Computed properties of TiPd4Te6Se4 (P3m1)

The starting structure is that of PdTe2 (P-3m1), with 1/5 of the Pd replaced by Ti and 2/5 of the Te replaced by Se in one ordered arrangement.

The geometry is from PBE+D3(BJ) (VASP, 450 eV cutoff) under symmetry constraints.

Computing times, on virtual CPUs of a shared server
Method | k-points | One run
PBE+D3(BJ) (VASP) | 10×10×1 | 4.2 min on 2 CPUs
r2SCAN+rVV10 (VASP) | 10×10×1 | 33 min on 6 CPUs
One run is the wall time to compute the 15-atom cell from scratch, at fixed geometry with those k-points, plus any analysis of its bands, orbitals and charges, which differs between methods.

The density of states is a broadened average over interpolated bands, and can be 20% or more from the value at the Fermi level itself.

Formation energy (eV/atom): PBE+D3(BJ) gives −0.370
Density of states within 0.4 eV of E_F (states/eV per atom): PBE+D3(BJ) gives 0.50

The crystal is trigonal (P3m1). Its primitive cell in POSCAR format:
TiPd4Te6Se4
1.0
3.8713 0 0
-1.9357 3.3527 0
0 0 25.9598
Ti Se Pd Te
1 4 4 6
Direct
0 0 0.7906
0.3333 0.6667 0.267
0.6667 0.3333 0.3457
0.6667 0.3333 0.5356
0.3333 0.6667 0.6305
0 0 0.0135
0 0 0.2175
0 0 0.3948
0 0 0.5834
0.3333 0.6667 0.0701
0.6667 0.3333 0.1626
0.3333 0.6667 0.4497
0.6667 0.3333 0.727
0.3333 0.6667 0.8544
0.6667 0.3333 0.9575